Relaxed structures from a DFT study of As on O's site in GeO2 (P3121)

They can include metastable forms and reference structures, such as a clean host or a free molecule. Learned potentials proposed many of the starting structures, and made any amorphous part.

A periodic cell (AsGe24O47, charge +4, atomic moments summing to 0.7 μB), relaxed in r2SCAN:
72
Lattice="-4.9875 -8.6387 0 -9.9751 0 0 0 0 -11.3487" pbc="T T T"
Ge -8.584 -6.269 -11.335
O -4.228 -4.831 -11.021
O -1.695 -0.393 -10.927
O -9.127 -4.687 -10.831
O -6.527 -0.406 -10.825
Ge -5.86 -4.863 -10.371
O -6.366 -3.185 -10.222
O -13.728 -7.422 -10.059
O -8.54 -7.221 -9.855
O -11.169 -2.957 -9.916
Ge -10.203 -4.35 -9.459
Ge -7.697 -0.1 -9.539
Ge -2.731 -0.105 -9.547
O -11.284 -5.677 -9.055
O -8.636 -1.514 -9.066
O -3.857 -1.388 -9.092
O -11.899 -8.293 -8.018
O -9.152 -4.063 -8.029
O -1.768 -0.008 -8.044
O -4.421 -3.822 -7.946
Ge -11.281 -6.699 -7.624
Ge -8.586 -2.459 -7.606
Ge -3.605 -2.256 -7.594
As -5.851 -4.466 -7.258
O -9.677 -7.007 -6.985
O -4.767 -6.964 -6.975
O -2.002 -2.697 -7.023
O -6.851 -2.717 -6.943
Ge -6.355 -7.687 -6.678
O -12.17 -5.844 -6.326
O -9.419 -1.659 -6.266
O -4.422 -1.489 -6.211
O -7.207 -6.264 -6.108
Ge -3.754 -6.244 -5.69
Ge -11.05 -2.015 -5.699
Ge -8.924 -6.256 -5.606
Ge -6.061 -1.648 -5.62
O -4.78 -4.708 -5.454
O -1.653 -0.274 -5.283
O -6.882 -0.161 -5.259
O -9.318 -4.607 -5.187
O -6.299 -2.744 -4.259
O -8.948 -7.364 -4.224
O -13.874 -7.173 -4.219
O -11.266 -2.872 -4.201
Ge -5.37 -4.136 -3.761
Ge -12.793 -8.518 -3.748
Ge -7.75 -8.538 -3.744
Ge -10.228 -4.22 -3.7
O -3.615 -1.364 -3.377
O -11.202 -5.631 -3.318
O -8.814 -1.244 -3.319
O -6.351 -5.482 -3.209
O -4.05 -3.958 -2.632
O -11.666 -8.245 -2.425
O -6.658 -8.159 -2.435
O -9.136 -3.901 -2.374
Ge -3.433 -2.426 -1.962
Ge -10.953 -6.712 -1.946
Ge -5.957 -6.632 -1.93
Ge -8.522 -2.308 -1.928
O -6.812 -2.558 -1.569
O -4.309 -6.986 -1.495
O -9.266 -6.974 -1.436
O -1.783 -2.691 -1.429
O -4.307 -1.779 -0.574
O -11.733 -6.057 -0.499
O -9.294 -1.658 -0.48
O -6.805 -5.933 -0.413
Ge -13.401 -6.365 -0.078
Ge -5.997 -1.95 -0.122
Ge -10.966 -1.96 -0.017

A periodic cell (AsGe54O107, charge +4, atomic moments summing to 0.7 μB), relaxed in r2SCAN:
162
Lattice="7.4813 -4.3193 -11.3487 0 8.6387 -11.3487 7.4813 4.3193 11.3487" pbc="T T T"
O 7.727 5.883 -18.258
Ge 6.114 5.235 -17.97
O 7.884 2.732 -17.629
Ge 6.296 2.247 -17.086
O 5.705 3.99 -16.63
O 6.178 1.39 -15.578
O 8.584 5.779 -15.525
Ge 7.258 0.063 -15.103
Ge 4.621 4.374 -15.092
Ge 9.659 4.418 -15.064
O 8.62 3.078 -14.6
O 11.125 7.371 -14.62
O 5.766 4.742 -13.83
O 8.281 0.417 -13.724
O 10.697 4.758 -13.695
Ge 8.903 1.994 -13.227
Ge 6.343 6.304 -13.223
Ge 11.354 6.318 -13.212
O 5.591 1.768 -12.833
O 3.067 6.059 -12.759
O 8.03 6.079 -12.806
O 8.068 2.595 -11.787
O 5.541 6.91 -11.786
O 10.513 7.019 -11.821
Ge 6.374 2.405 -11.381
Ge 8.832 6.747 -11.373
Ge 3.855 6.696 -11.314
O 8.108 -0.491 -10.977
O 10.715 3.993 -10.876
O 8.155 8.299 -10.894
O 5.82 3.953 -10.785
O 3.268 8.277 -10.811
O 13.196 8.255 -10.847
Ge 6.459 -0.554 -10.379
O 5.996 1.136 -10.157
O 8.656 -2.996 -9.973
O 11.174 1.363 -9.952
O 8.592 5.666 -10.001
O 3.647 5.587 -9.949
O 13.668 5.656 -9.932
Ge 9.639 4.342 -9.535
Ge 12.146 8.49 -9.467
Ge 7.097 8.61 -9.51
Ge 4.762 4.341 -9.424
Ge 2.206 8.629 -9.449
O 3.836 2.905 -8.958
O 8.592 3.005 -9.018
O 11.04 7.216 -9.006
O 1.168 7.282 -9.015
O 6.067 7.278 -9
O 13.193 8.694 -8.05
O 8.061 8.992 -8.077
O 10.54 4.642 -8.036
O 5.687 4.709 -7.97
O 3.087 9.079 -7.987
O 8.052 0.6 -7.881
Ge 11.191 6.198 -7.558
Ge 1.34 6.265 -7.59
Ge 3.839 1.905 -7.536
Ge 8.889 2.171 -7.519
Ge 6.281 6.319 -7.528
As 6.615 -0.058 -7.267
O 12.86 5.894 -7.052
O 10.503 1.764 -7.018
O 2.983 6.08 -7.018
O 7.954 6.077 -7.04
O 10.325 10.274 -7.044
O 5.609 1.603 -6.894
O 10.273 -1.506 -6.289
O 10.456 7.016 -6.183
O 5.462 7.076 -6.158
O 5.269 -1.966 -6.069
O 3.066 2.613 -6.141
O 13.048 2.658 -6.142
O 8.027 2.843 -6.12
Ge 8.725 -1.963 -5.666
Ge 1.355 2.446 -5.67
Ge 8.781 6.798 -5.656
Ge 3.792 6.863 -5.657
Ge 11.378 2.473 -5.639
Ge 6.4 2.652 -5.525
O 7.701 -0.42 -5.422
O 3.158 -0.324 -5.169
O 0.722 4.026 -5.202
O 5.597 4.14 -5.198
O 10.739 4.051 -5.187
O 3.092 8.42 -5.194
O 8.173 8.373 -5.183
O 8.651 5.728 -4.253
O 11.126 1.438 -4.228
O 1.167 1.451 -4.223
O 6.14 1.51 -4.212
O 3.608 5.838 -4.222
O 10.941 9.902 -4.221
O 6.134 10.063 -4.217
Ge 9.708 4.404 -3.792
Ge 7.18 8.724 -3.761
Ge 2.189 0.106 -3.73
Ge 7.075 0.102 -3.744
Ge 12.142 0.082 -3.742
Ge 4.642 4.517 -3.721
O 11.223 7.245 -3.373
O 3.667 3.117 -3.289
O 8.672 3.053 -3.319
O 6.175 7.37 -3.269
O 8.669 11.699 -3.276
O 6.063 -1.221 -3.236
O 13.65 3.098 -3.213
O 8.354 0.387 -2.587
O 3.285 0.46 -2.4
O 10.715 4.694 -2.363
O 5.752 4.769 -2.382
O 8.229 9.056 -2.377
O 13.116 0.463 -2.3
Ge 8.876 1.965 -1.952
Ge 3.94 2.024 -1.93
Ge 13.926 1.953 -1.919
Ge 6.405 6.327 -1.862
Ge 11.371 6.255 -1.901
Ge 8.868 10.616 -1.887
O 5.614 1.763 -1.459
O 0.597 1.618 -1.419
O 10.551 1.667 -1.408
O 8.071 6.035 -1.368
O 3.097 6.072 -1.413
O 5.544 10.368 -1.4
O 8.086 2.577 -0.502
O 3.122 2.662 -0.49
O 5.586 7.003 -0.451
O 10.581 6.986 -0.505
O 8.053 11.311 -0.483
O 13.045 2.705 -0.408
Ge 1.476 2.317 -0.039
Ge 11.266 2.32 0.039
Ge 6.392 2.421 -0.006
Ge 8.907 6.744 0.013
Ge 3.91 6.75 0.009
Ge 6.393 11.013 0.005
O 10.795 3.925 0.549
O 5.781 3.989 0.499
O 8.27 8.298 0.525
O 6.114 1.352 1.369
O 8.784 5.701 1.445
O 11.306 1.364 1.509
Ge 4.734 4.349 1.881
Ge 9.731 4.314 1.922
Ge 7.213 8.628 1.901
O 3.644 3.038 2.344
O 8.667 2.985 2.336
O 6.178 7.292 2.385
O 10.84 4.615 3.302
O 5.696 4.692 3.328
O 8.18 9.004 3.342
Ge 8.67 1.92 3.751
Ge 3.754 2.015 3.77
Ge 6.362 6.251 3.797
O 8.047 6.025 4.29
O 5.375 1.751 4.365
O 7.905 2.707 5.128
Ge 11.018 2.351 5.738
Ge 6.261 2.464 5.714
O 5.669 4.049 6.208

A periodic cell (AsGe24O47, charge +4, atomic moments summing to 0.6 μB), relaxed in r2SCAN:
72
Lattice="-4.9875 -8.6387 0 -9.9751 0 0 0 0 -11.3487" pbc="T T T"
Ge -13.456 -6.062 -11.333
Ge -10.908 -1.975 -11.327
O -6.862 -0.174 -11.027
O -9.177 -4.765 -10.873
O -3.722 -4.346 -10.941
O -1.537 -0.375 -10.85
Ge -4.501 -3.053 -10.118
O -6.249 -2.783 -10.137
O -8.649 -7.343 -9.891
O -13.805 -7.073 -9.92
O -11.134 -2.97 -9.886
Ge -12.834 -8.498 -9.578
Ge -10.184 -4.405 -9.484
Ge -2.632 -0.054 -9.544
O -3.611 -1.616 -9.205
O -8.873 -1.236 -9.126
O -11.301 -5.654 -8.984
O -4.537 -3.637 -8.263
O -11.804 -8.333 -8.156
O -9.115 -3.955 -8.113
O -2.028 -0.155 -7.867
As -6.208 -4.309 -7.663
Ge -8.711 -2.29 -7.745
Ge -11.216 -6.763 -7.617
Ge -3.544 -2.287 -7.489
O -9.571 -7.037 -7.077
O -6.963 -2.585 -7.149
O -4.657 -7.274 -6.874
O -2.028 -2.869 -6.897
Ge -6.292 -7.808 -6.589
O -12.089 -6.059 -6.26
O -9.514 -1.641 -6.311
O -4.483 -1.439 -6.298
O -7.123 -6.33 -6.14
Ge -6.102 -1.782 -5.68
Ge -3.704 -6.374 -5.626
Ge -8.839 -6.349 -5.649
Ge -11.043 -2.126 -5.601
O -4.367 -4.767 -5.305
O -6.872 -0.291 -5.251
O -9.383 -4.737 -5.223
O -1.687 -0.4 -5.218
O -6.257 -2.956 -4.408
O -8.902 -7.426 -4.253
O -13.857 -7.331 -4.156
O -11.28 -3.019 -4.135
Ge -5.244 -4.291 -3.832
Ge -7.723 -8.56 -3.657
Ge -10.312 -4.466 -3.733
Ge -7.813 -0.04 -3.749
O -8.853 -1.434 -3.449
O -11.288 -5.856 -3.323
O -6.335 -5.54 -3.255
O -3.69 -1.316 -3.225
O -4.15 -3.943 -2.491
O -11.729 -8.424 -2.365
O -6.536 -8.198 -2.446
O -9.254 -4.105 -2.379
Ge -8.639 -2.5 -2.058
Ge -11.068 -6.854 -1.864
Ge -6.015 -6.594 -1.872
Ge -3.514 -2.44 -1.877
O -6.913 -2.619 -1.654
O -9.384 -7.135 -1.378
O -4.335 -6.702 -1.383
O -1.873 -2.621 -1.324
O -9.27 -1.779 -0.567
O -11.769 -6.042 -0.475
O -6.878 -6.075 -0.431
O -4.507 -1.889 -0.414
Ge -6.372 -1.747 -0.252
Ge -8.565 -6.33 -0.033

A periodic cell (AsGe54O107, charge +4, atomic moments summing to 0.6 μB), relaxed in r2SCAN:
162
Lattice="7.4813 -4.3193 -11.3487 0 8.6387 -11.3487 7.4813 4.3193 11.3487" pbc="T T T"
O 7.844 5.791 -18.201
Ge 6.204 5.232 -17.972
O 7.914 2.711 -17.653
Ge 6.333 2.231 -17.092
O 5.763 3.978 -16.621
O 6.212 1.391 -15.572
O 8.668 5.713 -15.495
Ge 7.236 0.018 -15.094
Ge 4.647 4.358 -15.128
Ge 9.711 4.36 -15.047
O 6.152 7.324 -14.696
O 11.226 7.334 -14.59
O 8.61 3.089 -14.485
O 5.72 4.718 -13.8
O 8.255 0.399 -13.706
O 10.777 4.681 -13.695
Ge 6.315 6.308 -13.252
Ge 8.934 1.928 -13.216
Ge 11.398 6.255 -13.203
O 5.547 1.791 -12.899
O 7.966 5.962 -12.759
O 3.069 6.083 -12.81
O 5.502 7.042 -11.875
O 10.504 6.907 -11.822
O 8.002 2.445 -11.679
Ge 6.135 2.61 -11.491
Ge 8.82 6.667 -11.385
Ge 3.813 6.842 -11.402
O 5.63 4.193 -10.982
O 8.695 -0.068 -10.868
O 10.831 3.931 -10.94
O 8.198 8.219 -10.874
O 3.171 8.407 -10.928
O 13.242 8.249 -10.808
Ge 8.041 1.295 -10.057
O 6.286 1.578 -10.035
O 8.611 5.493 -10.048
O 3.594 5.811 -9.968
O 8.698 -2.776 -9.899
O 11.283 1.354 -9.941
O 13.712 5.632 -9.946
Ge 9.799 4.307 -9.594
Ge 4.655 4.505 -9.506
Ge 12.152 8.491 -9.453
Ge 7.137 8.614 -9.518
Ge 2.183 8.751 -9.504
O 8.902 2.72 -9.11
O 3.699 3.066 -9.103
O 11.12 7.112 -9.05
O 6.107 7.278 -9.018
O 1.126 7.42 -9.032
O 7.975 0.66 -8.209
O 5.684 4.711 -8.094
O 3.19 9.032 -8.08
O 8.132 8.975 -8.105
O 10.572 4.558 -8.043
O 13.109 8.624 -7.957
Ge 3.725 2.047 -7.687
Ge 1.364 6.332 -7.666
As 6.273 0.023 -7.635
Ge 11.259 6.137 -7.579
Ge 6.303 6.291 -7.567
Ge 8.954 1.992 -7.399
O 5.508 1.717 -7.125
O 7.972 6.007 -7.093
O 3.004 6.087 -7.091
O 12.901 5.801 -7.027
O 10.55 1.558 -6.943
O 10.421 -1.654 -6.261
O 7.958 2.839 -6.258
O 13.094 2.6 -6.19
O 3.068 2.688 -6.204
O 10.479 6.924 -6.221
O 5.488 6.991 -6.168
O 5.35 -1.947 -6.133
Ge 3.621 -1.964 -5.662
Ge 1.378 2.462 -5.677
Ge 8.805 6.7 -5.696
Ge 3.811 6.78 -5.684
Ge 8.839 -1.992 -5.627
Ge 11.472 2.342 -5.596
Ge 6.337 2.51 -5.63
O 8.131 -0.394 -5.292
O 10.707 3.893 -5.266
O 5.61 4.027 -5.251
O 3.193 -0.334 -5.213
O 0.727 4.025 -5.19
O 3.11 8.317 -5.184
O 8.224 8.282 -5.216
O 6.166 1.325 -4.368
O 1.189 1.42 -4.271
O 8.658 5.597 -4.318
O 3.614 5.729 -4.268
O 11 9.904 -4.278
O 6.167 9.99 -4.259
O 11.264 1.364 -4.159
Ge 9.706 4.265 -3.851
Ge 7.218 0.005 -3.812
Ge 2.199 0.065 -3.785
Ge 4.657 4.403 -3.778
Ge 7.227 8.665 -3.806
Ge 12.304 0.009 -3.692
O 11.2 7.24 -3.457
O 8.708 2.906 -3.347
O 3.667 3.026 -3.327
O 6.218 7.302 -3.337
O 8.662 11.666 -3.337
O 13.659 3.041 -3.23
O 10.753 4.622 -2.469
O 8.268 0.324 -2.445
O 3.255 0.404 -2.418
O 5.764 4.696 -2.44
O 8.268 9.019 -2.422
O 13.375 0.384 -2.337
Ge 6.472 6.237 -1.961
Ge 11.314 6.212 -2.02
Ge 8.917 1.881 -1.913
Ge 3.915 1.96 -1.931
Ge 8.863 10.6 -1.937
Ge 13.916 1.982 -1.825
O 5.61 1.722 -1.515
O 8.139 5.983 -1.463
O 10.572 1.593 -1.374
O 0.648 1.938 -1.351
O 3.105 6.005 -1.364
O 5.583 10.331 -1.374
O 10.595 6.917 -0.576
O 8.089 2.58 -0.522
O 3.2 2.659 -0.478
O 5.692 6.928 -0.526
O 8.08 11.291 -0.513
O 13.066 2.594 -0.405
Ge 6.398 2.38 -0.073
Ge 11.385 2.296 0.027
Ge 1.528 2.558 0.043
Ge 4.047 6.681 -0.02
Ge 8.916 6.7 -0.046
Ge 6.427 11.021 0.012
O 5.802 3.958 0.441
O 10.754 3.879 0.475
O 8.304 8.267 0.456
O 6.136 1.325 1.323
O 8.757 5.669 1.38
O 11.249 1.307 1.499
Ge 9.721 4.276 1.84
Ge 4.822 4.293 1.866
Ge 7.28 8.618 1.854
O 3.7 3.036 2.367
O 8.639 3 2.353
O 6.231 7.293 2.352
O 10.814 4.721 3.201
O 5.814 4.654 3.283
O 8.274 9.046 3.254
Ge 3.853 1.945 3.749
Ge 8.738 1.904 3.733
Ge 6.435 6.231 3.745
O 10.409 1.656 4.244
O 8.121 6.068 4.238
O 5.498 1.695 4.295
O 7.993 2.63 5.154
Ge 6.329 2.405 5.683
O 5.719 3.979 6.176

A periodic cell (AsGe24O47, charge +5), relaxed in HSE06:
72
Lattice="-4.9875 -8.6387 0 -9.9751 0 0 0 0 -11.3487" pbc="T T T"
O -3.716 -4.396 -10.969
O -9.08 -4.887 -10.882
O -6.851 -0.312 -10.855
O -1.601 -0.457 -10.811
Ge -4.344 -3.091 -10.105
O -13.742 -7.019 -9.952
O -11.07 -3.042 -9.957
O -6.204 -2.979 -9.988
O -8.632 -7.442 -9.912
Ge -10.101 -4.431 -9.582
Ge -12.838 -8.41 -9.499
Ge -2.62 -0.107 -9.48
O -3.577 -1.7 -9.122
O -8.93 -1.072 -9.032
O -11.15 -5.564 -8.853
As -6.612 -3.973 -8.405
O -8.826 -3.776 -8.416
O -4.606 -3.738 -8.303
O -11.788 -8.225 -8.139
O -1.899 -0.071 -7.902
Ge -8.802 -2.153 -7.719
Ge -11.169 -6.714 -7.541
Ge -3.649 -2.484 -7.436
O -7.014 -2.533 -7.266
O -9.581 -7.062 -6.958
O -2.068 -2.83 -6.907
O -4.644 -7.334 -6.774
Ge -6.3 -7.733 -6.591
O -12.123 -6.02 -6.272
O -9.577 -1.759 -6.253
O -4.552 -1.598 -6.287
O -7.121 -6.263 -6.207
Ge -6.154 -1.866 -5.67
Ge -3.705 -6.357 -5.621
Ge -8.781 -6.32 -5.617
Ge -11.154 -2.087 -5.592
O -4.397 -4.781 -5.304
O -6.899 -0.391 -5.253
O -9.382 -4.743 -5.236
O -1.74 -0.374 -5.223
O -6.34 -3.054 -4.452
O -8.8 -7.346 -4.209
O -11.289 -3.011 -4.163
O -13.735 -7.275 -4.145
Ge -5.282 -4.328 -3.862
Ge -10.292 -4.42 -3.77
Ge -7.762 -0.002 -3.745
Ge -7.712 -8.531 -3.616
O -8.796 -1.354 -3.382
O -11.225 -5.784 -3.281
O -6.278 -5.604 -3.255
O -3.719 -1.227 -3.136
O -4.261 -3.863 -2.521
O -11.679 -8.372 -2.394
O -6.503 -8.213 -2.444
O -9.247 -4.017 -2.447
Ge -8.662 -2.451 -2.052
Ge -11.008 -6.83 -1.895
Ge -5.975 -6.631 -1.874
Ge -3.585 -2.426 -1.885
O -6.985 -2.642 -1.521
O -9.366 -7.169 -1.379
O -4.316 -6.693 -1.387
O -1.996 -2.622 -1.273
O -9.343 -1.804 -0.578
O -11.732 -6.122 -0.473
O -6.86 -6.162 -0.45
O -4.607 -2.001 -0.313
Ge -6.43 -1.816 -0.153
Ge -8.517 -6.455 -0.042
Ge -13.406 -6.081 -0.035
Ge -10.957 -1.99 -0.003

A periodic cell (AsGe24O47, charge +4, net moment 1 μB), relaxed in HSE06:
72
Lattice="-4.9875 -8.6387 0 -9.9751 0 0 0 0 -11.3487" pbc="T T T"
Ge -13.472 -6.083 -11.342
O -6.847 -0.215 -11.003
O -3.76 -4.415 -10.87
O -9.184 -4.857 -10.839
O -1.559 -0.449 -10.83
Ge -4.476 -3.08 -10.115
O -6.197 -2.796 -10.135
O -13.772 -7.116 -9.963
O -8.655 -7.452 -9.936
O -11.103 -3.019 -9.948
Ge -12.805 -8.5 -9.577
Ge -10.169 -4.417 -9.493
Ge -2.629 -0.113 -9.54
O -3.583 -1.687 -9.174
O -8.8 -1.235 -9.105
O -11.266 -5.619 -8.929
O -11.793 -8.277 -8.184
O -9.104 -3.918 -8.162
O -4.572 -3.68 -8.246
O -1.987 -0.1 -7.913
Ge -8.709 -2.289 -7.753
As -6.248 -4.307 -7.656
Ge -11.231 -6.74 -7.602
Ge -3.599 -2.365 -7.473
O -6.984 -2.599 -7.126
O -9.636 -7.04 -7.002
O -2.061 -2.828 -6.902
O -4.706 -7.261 -6.835
Ge -6.324 -7.795 -6.606
O -12.159 -6.06 -6.301
O -9.536 -1.682 -6.346
O -4.532 -1.509 -6.32
O -7.173 -6.359 -6.154
Ge -6.124 -1.807 -5.661
Ge -8.852 -6.366 -5.626
Ge -3.736 -6.366 -5.638
Ge -11.059 -2.106 -5.641
O -4.392 -4.787 -5.279
O -9.337 -4.767 -5.191
O -1.698 -0.397 -5.243
O -6.876 -0.334 -5.243
O -6.223 -2.959 -4.396
O -8.874 -7.438 -4.25
O -13.797 -7.296 -4.177
O -11.21 -2.996 -4.193
Ge -12.77 -8.628 -3.759
Ge -5.242 -4.293 -3.823
Ge -7.712 -8.557 -3.66
Ge -10.247 -4.401 -3.739
O -8.8 -1.354 -3.406
O -11.228 -5.74 -3.277
O -6.304 -5.526 -3.232
O -3.647 -1.298 -3.208
O -6.538 -8.159 -2.481
O -4.169 -3.898 -2.51
O -11.715 -8.316 -2.416
O -9.197 -3.999 -2.423
Ge -8.612 -2.421 -2.047
Ge -11.064 -6.785 -1.88
Ge -6.036 -6.585 -1.868
Ge -3.517 -2.433 -1.892
O -6.918 -2.53 -1.614
O -9.423 -7.108 -1.364
O -4.387 -6.666 -1.362
O -1.909 -2.631 -1.318
O -9.316 -1.779 -0.586
O -11.816 -6.055 -0.495
O -6.93 -6.124 -0.454
O -4.487 -1.931 -0.41
Ge -6.332 -1.753 -0.21
Ge -8.582 -6.39 -0.017
Ge -10.923 -2.007 -0.004

A periodic cell (AsGe24O47, charge +3), relaxed in HSE06:
72
Lattice="-4.9875 -8.6387 0 -9.9751 0 0 0 0 -11.3487" pbc="T T T"
Ge -8.592 -6.322 -11.295
O -4.338 -4.827 -11.018
O -6.588 -0.353 -10.858
O -9.138 -4.767 -10.791
O -1.693 -0.433 -10.845
O -6.395 -3.105 -10.367
Ge -5.913 -4.779 -10.265
O -13.721 -7.362 -10.058
O -11.144 -2.997 -9.951
O -8.568 -7.311 -9.871
Ge -7.697 -0.021 -9.561
Ge -10.191 -4.353 -9.463
Ge -2.69 -0.11 -9.471
O -8.677 -1.377 -9.076
O -11.241 -5.641 -8.987
O -3.774 -1.386 -9.004
O -11.844 -8.245 -8.093
O -9.133 -3.967 -8.101
O -6.679 -8.525 -8.046
O -4.397 -3.842 -7.995
As -5.935 -4.514 -7.667
Ge -8.604 -2.374 -7.682
Ge -11.237 -6.701 -7.61
Ge -3.641 -2.307 -7.55
O -6.903 -2.658 -7.114
O -9.645 -6.989 -6.987
O -2.037 -2.661 -6.997
O -4.713 -6.987 -6.863
Ge -6.277 -7.696 -6.613
O -12.118 -5.938 -6.309
O -9.461 -1.681 -6.324
O -4.492 -1.567 -6.226
O -7.183 -6.326 -6.079
Ge -11.043 -2.042 -5.709
Ge -6.112 -1.821 -5.67
Ge -8.868 -6.318 -5.607
Ge -3.686 -6.24 -5.622
O -1.623 -0.305 -5.269
O -9.284 -4.707 -5.159
O -4.453 -4.719 -5.24
O -6.865 -0.338 -5.245
O -8.922 -7.424 -4.251
O -6.281 -2.921 -4.348
O -13.747 -7.237 -4.214
O -11.177 -2.917 -4.247
Ge -12.723 -8.574 -3.764
Ge -5.27 -4.214 -3.769
Ge -7.738 -8.551 -3.724
Ge -10.184 -4.262 -3.721
O -3.518 -1.397 -3.384
O -11.175 -5.602 -3.262
O -8.81 -1.216 -3.312
O -6.31 -5.472 -3.154
O -11.624 -8.213 -2.465
O -4.152 -3.888 -2.489
O -6.721 -8.099 -2.412
O -9.149 -3.861 -2.402
Ge -8.573 -2.284 -1.952
Ge -11.002 -6.689 -1.911
Ge -6.011 -6.601 -1.878
Ge -3.484 -2.387 -1.923
O -6.875 -2.404 -1.628
O -4.393 -6.98 -1.444
O -9.343 -6.934 -1.376
O -1.866 -2.641 -1.369
O -4.386 -1.646 -0.634
O -11.849 -6.046 -0.529
O -9.364 -1.689 -0.52
O -6.844 -5.958 -0.355
Ge -6.055 -1.856 -0.197
Ge -13.495 -6.313 -0.076
Ge -10.996 -1.963 0

A periodic cell (AsGe24O47, charge +2, net moment 1 μB), relaxed in HSE06:
72
Lattice="-4.9875 -8.6387 0 -9.9751 0 0 0 0 -11.3487" pbc="T T T"
Ge -8.597 -6.304 -11.313
O -4.311 -4.843 -11.062
O -1.776 -0.437 -10.888
O -9.167 -4.744 -10.839
O -6.612 -0.443 -10.738
O -6.436 -3.244 -10.275
Ge -5.82 -4.88 -10.186
O -13.75 -7.384 -10.132
O -11.171 -2.99 -9.968
O -8.594 -7.28 -9.885
Ge -10.175 -4.315 -9.476
Ge -7.755 -0.009 -9.503
Ge -2.672 -0.05 -9.452
O -11.195 -5.638 -9.009
O -8.778 -1.318 -8.995
O -3.78 -1.271 -8.905
O -6.516 -8.312 -8.198
O -9.16 -3.928 -8.1
O -4.235 -3.898 -8.074
O -11.961 -8.134 -8.027
Ge -11.156 -6.66 -7.611
As -5.654 -4.799 -7.602
Ge -8.63 -2.347 -7.608
Ge -3.654 -2.328 -7.544
O -4.662 -6.361 -7.132
O -6.973 -2.483 -7.07
O -9.564 -7.015 -7.031
O -2.02 -2.635 -7.046
Ge -5.993 -7.761 -6.633
O -11.95 -5.85 -6.262
O -9.521 -1.699 -6.244
O -4.495 -1.679 -6.168
O -7.045 -6.418 -6.129
Ge -8.724 -6.386 -5.651
Ge -3.569 -6.049 -5.674
Ge -11.119 -2.07 -5.667
Ge -6.149 -1.825 -5.664
O -9.164 -4.775 -5.183
O -4.339 -4.579 -5.165
O -1.819 -0.478 -5.173
O -6.759 -0.285 -5.185
O -13.8 -7.264 -4.466
O -8.894 -7.432 -4.265
O -11.222 -3.074 -4.284
O -6.341 -2.926 -4.324
Ge -12.759 -8.535 -3.819
Ge -10.122 -4.332 -3.789
Ge -5.308 -4.187 -3.739
Ge -2.804 -0.005 -3.72
O -11.135 -5.65 -3.304
O -8.823 -1.189 -3.333
O -6.313 -5.516 -3.221
O -3.719 -1.369 -3.228
O -11.758 -8.174 -2.442
O -6.753 -8.143 -2.422
O -9.14 -3.851 -2.449
O -4.242 -3.908 -2.407
Ge -8.595 -2.268 -1.972
Ge -11 -6.702 -1.93
Ge -6.057 -6.636 -1.92
Ge -3.576 -2.41 -1.829
O -6.92 -2.419 -1.55
O -4.41 -6.97 -1.526
O -9.358 -6.963 -1.375
O -1.926 -2.649 -1.369
O -11.853 -6.047 -0.56
O -9.418 -1.683 -0.553
O -4.444 -1.755 -0.476
O -6.858 -5.997 -0.397
Ge -13.504 -6.338 -0.147
Ge -6.12 -1.96 -0.072
Ge -11.047 -1.955 -0.016

A periodic cell (AsGe24O47, charge +1), relaxed in HSE06:
72
Lattice="-4.9875 -8.6387 0 -9.9751 0 0 0 0 -11.3487" pbc="T T T"
Ge -8.695 -6.37 -11.324
Ge -3.785 -6.181 -11.234
O -1.829 -0.505 -11.074
O -6.806 -0.274 -10.939
O -9.223 -4.819 -10.741
O -4.54 -4.748 -10.667
O -8.722 -7.499 -9.99
O -11.248 -3.016 -10.029
O -6.178 -2.668 -9.905
O -13.863 -7.329 -9.776
Ge -2.662 -0.179 -9.587
Ge -10.248 -4.294 -9.436
Ge -7.632 -0.015 -9.444
Ge -5.395 -4.085 -9.247
O -11.27 -5.569 -8.86
O -3.701 -1.354 -8.888
O -8.716 -1.244 -8.909
O -6.324 -8.62 -8.438
Ge -5.333 -7.181 -8.368
As -7.115 -5.554 -8.358
O -11.602 -8.208 -8.126
O -9.186 -3.841 -8.107
O -4.16 -3.893 -8.029
Ge -11.069 -6.667 -7.519
Ge -3.528 -2.375 -7.488
Ge -8.579 -2.305 -7.531
O -6.921 -2.542 -7.069
O -4.313 -7.303 -6.982
O -9.416 -6.863 -7.042
O -1.896 -2.66 -6.988
O -7.055 -5.573 -6.545
O -4.42 -1.7 -6.153
O -11.952 -6.082 -6.145
O -9.399 -1.713 -6.132
Ge -13.596 -6.375 -5.664
Ge -8.548 -6.101 -5.729
Ge -6.067 -1.936 -5.66
Ge -11.042 -1.959 -5.625
O -4.317 -4.85 -5.224
O -1.71 -0.397 -5.232
O -9.333 -4.678 -5.137
O -6.687 -0.406 -5.113
O -8.526 -7.175 -4.371
O -6.244 -3.047 -4.335
O -13.747 -7.369 -4.248
O -11.232 -2.962 -4.216
Ge -7.663 -8.592 -3.86
Ge -5.222 -4.35 -3.815
Ge -7.725 -0.036 -3.76
Ge -10.267 -4.318 -3.707
O -8.714 -1.376 -3.28
O -3.743 -1.225 -3.335
O -11.339 -5.574 -3.156
O -6.251 -5.616 -3.225
O -6.695 -8.237 -2.456
O -4.224 -3.872 -2.474
O -9.195 -3.968 -2.377
O -11.81 -8.21 -2.345
Ge -3.605 -2.322 -1.987
Ge -6.163 -6.7 -1.868
Ge -8.558 -2.425 -1.903
Ge -11.264 -6.659 -1.795
O -1.988 -2.708 -1.462
O -6.918 -2.604 -1.363
O -9.62 -6.939 -1.316
O -4.555 -6.935 -1.235
O -4.438 -1.635 -0.605
O -7.051 -6.118 -0.48
O -9.43 -1.791 -0.532
O -12.104 -6.029 -0.372
Ge -11.092 -2.034 -0.12
Ge -6.074 -1.813 -0.066
